Crystal record: Sr3AsBr3 (Pm-3m)

This crystal was built from Ca3AsBr3 (Pm-3m) by replacing Ca by Sr.

Method
VASP relaxed the cell in r2SCAN, with PBE PAW potentials (As, Br, Sr_sv), a 450 eV cutoff, Gaussian smearing of 0.02 eV. That geometry also served for G0W0@PBE (VASP). A copy was also relaxed with PBEsol (Quantum ESPRESSO) and the machine-learned potential PET-OMat-S.

Computing times, on virtual CPUs of a shared Intel Xeon server
Method | k-points | One run
r2SCAN (VASP) | 4×4×4 | not given
r2SCAN (GPAW) | 4×4×4 | 4.1 min on 2 CPUs
PBEsol (Quantum ESPRESSO) | 4×4×4 | not given
LAK (VASP) | 4×4×4 | not given
HSE06@PBE (GPAW) | 3×3×3 | 79 s on 2 CPUs
G0W0@PBE (VASP) | 2×2×2 | not given
PET-OMat-S | n/a | under 1 s on 1 CPU
One run is the wall time to compute the 7-atom cell from scratch, at fixed geometry with those k-points, plus any analysis of its bands, orbitals and charges, which differs between methods.

The G0W0@PBE gap is rough, as its k-mesh is coarse. The formation energy's elemental references include the Br2 molecule.

Structure
The crystal is cubic (Pm-3m). Its primitive cell in POSCAR format:
Sr3AsBr3
1.0
6.2568 0 0
0 6.2568 0
0 0 6.2568
Sr As Br
3 1 3
Direct
0.5 0 0
0 0.5 0
0 0 0.5
0 0 0
0 0.5 0.5
0.5 0 0.5
0.5 0.5 0

Sr has 2 As at 3.13 and 4 Br at 3.13 Å.

Properties
Band gap (eV): r2SCAN gives 1.86, G0W0@PBE gives 2.65, PBEsol gives 1.38
Formation energy (eV/atom): r2SCAN gives −2.192, PBEsol gives −1.945, PET-OMat-S gives −1.928
Volume per atom (Å³): r2SCAN gives 34.99, PBEsol gives 33.69, PET-OMat-S gives 35.62
Mean static permittivity: PBEsol gives 10.7
Bulk modulus (GPa): r2SCAN gives 32, PBEsol gives 33, PET-OMat-S gives 28
Harmonic-mean electron mass (m_e): r2SCAN gives 0.407, PBEsol gives 0.373
Harmonic-mean hole mass (m_e): r2SCAN gives 0.41, PBEsol gives 0.34

In r2SCAN the gap is direct; the valence edge is mainly As p; the conduction edge is mainly Sr d.

Stability
At 0 K, PBEsol finds no imaginary vibration at the zone centre.